Relaxed structures: ZnPb3

In ZnPb3, every Zn atom was replaced by Ga, In, Sn or Tl. Each began in the structure of ZnPb3, and the atoms and the lattice relaxed within its symmetry.

TlPb3 (Fm-3m), unstable to distortion according to a learned potential, relaxed in PBE (ABINIT):
{"group": "Fm-3m", "cell": {"a": 7.997}, "sites": [["Pb", "4b", 0, 0, 0.5], ["Pb", "8c", 0.25, 0.25, 0.25], ["Tl", "4a", 0, 0, 0]]}

SnPb3 (Fm-3m), held on the lattice of ZnPb3, relaxed in PBE (ABINIT):
{"group": "Fm-3m", "cell": {"a": 7.721}, "sites": [["Pb", "4b", 0, 0, 0.5], ["Pb", "8c", 0.25, 0.25, 0.25], ["Sn", "4a", 0, 0, 0]]}
